Y2CoSi2 (C2/m)

The starting structure is Materials Project mp-1206296.

VASP relaxed the atoms and the lattice in PBE, with PBE PAW potentials (Si, Co, Y_sv), a 520 eV cutoff, Gaussian smearing of 0.1 eV and 7×7×3 k-points along the computed cell's own vectors. The spins are collinear and spin–orbit coupling is left out, so no moment has an orbital part. An atom's moment is the part within a sphere round it, so the atoms' moments needn't add up to the cell's. In a test, a search of spin orders like the one below ended with antiparallel spins for three in four known antiferromagnets, and with parallel ones for seven in eight ferromagnets.

Computing times, on virtual CPUs of a shared Intel Xeon server
Method | k-points | Work | Runs | Total CPU time
PBE (VASP) | 7×7×3 | 1 cell of 10 atoms, relaxed | 6 | 6.8 h
A total includes any relaxation, mostly from another method's geometry, and further runs for band edges, spin states, other properties or references, whose cells and meshes can differ.

The PBE formation energy is against the pure elements, each relaxed by the same method, and has no fitted corrections. In a test on known compounds, such values lay typically 0.05 eV per atom from measured enthalpies, and over 0.18 in one case of ten. It doesn't show whether the crystal is stable against other compounds.

The crystal is monoclinic (C2/m). Its 10-atom cell in fractional coordinates:
a, b, c = 5.621, 5.621, 9.999 Å; α, β, γ = 116.92°, 116.92°, 43.09°
Si 0.3471 0.3471 0.433
Si 0.6529 0.6529 0.567
Si 0.4938 0.4938 0.1257
Si 0.5062 0.5062 0.8743
Co 0.2738 0.2738 0.622
Co 0.7262 0.7262 0.378
Y 0.9996 0.9996 0.3287
Y 0.0004 0.0004 0.6713
Y 0.1863 0.1863 0.1064
Y 0.8137 0.8137 0.8936

Spin moments in μB, in the same order of atoms:
PBE: 0.00 0.00 0.00 0.00 0.01 0.01 0.00 0.00 0.00 0.00

Net spin moment of the 10-atom cell: PBE gives 0.01 μB
Formation energy: PBE gives −0.782 eV/atom
Volume: PBE gives 18.85 Å³ per atom

In PBE the state given has no atom with a moment of 0.1 μB or more, and no gap or one of under 0.1 eV. Its spins started with sizes of 2.5 μB on Co. The crystal was first relaxed from a start with parallel spins, and two other patterns of signs were then tried at that geometry. The first state is the one given. The nearest other had no atom with a moment of 0.1 μB or more, with a net moment of 0.00 μB for this cell, and lay 1 meV per atom of Co above it. So small a difference leaves the true order open. The relaxation kept the symmetry of the atoms and their starting spins. Any distortions of under 0.02 Å were then averaged out.